Triclinic NaVOBr3Cl from first principles

This crystal was modelled from RbVOBr4 (C2) by replacing 25% of the Br by Cl in an ordered pattern, then replacing Rb by Na.

The geometry is from r2SCAN+rVV10 (our DFT code, 500 eV cutoff). Single-point runs followed with the hybrid HSE06 (our DFT code). Values from rVV10 (our DFT code) follow a separate relaxation.

Computing times, on virtual CPUs of a shared AMD EPYC server
Method | k-points | One run
r2SCAN+rVV10 (our DFT code) | 6×6×4 | 87 s on 1 CPU
rVV10 (our DFT code) | 6×6×4 | 66 s on 1 CPU
TM (VASP) | 6×6×4 | not given
r2SCAN (our DFT code) | 6×6×4 | 44 s on 1 CPU
HSE06 (our DFT code) | 3×3×2 | 30 s on 1 CPU
DD-PBE0+SOC (our DFT code) | 3×3×2 | 1.8 min on 2 CPUs
PBEsol+DMFT (w2dynamics) | 10×6×6 | not given
One run is the wall time to compute the 7-atom cell from scratch, at fixed geometry with those k-points, plus any analysis of its bands, orbitals and charges, which differs between methods. One run of DD-PBE0+SOC (our DFT code) leaves out the run for its permittivity. DMFT's k-points and times are for primitive cells, which can have fewer atoms, and one run covers its bands and all the iterations of its loop.

The cell's proportions changed by 29% as it relaxed. The formation energy's elemental references include the Br2 molecule.

Property | Method and value
Band gap (eV) | r2SCAN+rVV10 gives 0.77, HSE06 gives 1.67, rVV10 gives 0.61
Formation energy (eV/atom) | r2SCAN+rVV10 gives −1.647, rVV10 gives −1.576
Volume per atom (Å³) | r2SCAN+rVV10 gives 23.20, rVV10 gives 23.85
Bulk modulus (GPa) | rVV10 gives 16
Shear modulus (GPa) | rVV10 gives 11
Debye temperature from elasticity (K) | rVV10 gives 200

In r2SCAN+rVV10 the gap is indirect; the valence edge is mainly Br p; the conduction edge is mainly V d. Dynamical mean-field theory (PBEsol+DMFT in w2dynamics; U = 5.8 eV and J = 0.64 eV on V d; a static U of 3 eV on Br p and 4 eV on Cl p and 8 eV on O p) describes the paramagnet at 600 K. Such results depend on U and J, and a gap is typically 0.6 eV off. The paramagnet is an insulator, whose states are 2% V d just below the gap and 78% just above. It has a gap of about 0.7 eV and no large unscreened d moment.

At 0 K, r2SCAN+rVV10 finds no imaginary vibration at the zone centre.

The crystal is triclinic (P1). Its primitive cell in JSON:
{"lattice_angstrom": [[6.4014, -1.9287, 0.1651], [6.3977, 1.9016, 0.1716], [-2.2017, 0.0119, 6.567]], "species": ["O", "V", "Cl", "Br", "Br", "Br", "Na"], "fractional": [[0.9919, 0.0104, 0.4965], [0.5751, 0.427, 0.4962], [0.6116, 0.638, 0.3177], [0.3561, 0.3772, 0.68], [0.63, 0.66, 0.8124], [0.3383, 0.3703, 0.1844], [0.9979, 0.0162, 0.0127]]}

V has 3 Br at 2.44, 1 Cl at 2.30 and 1 O at 1.60 Å.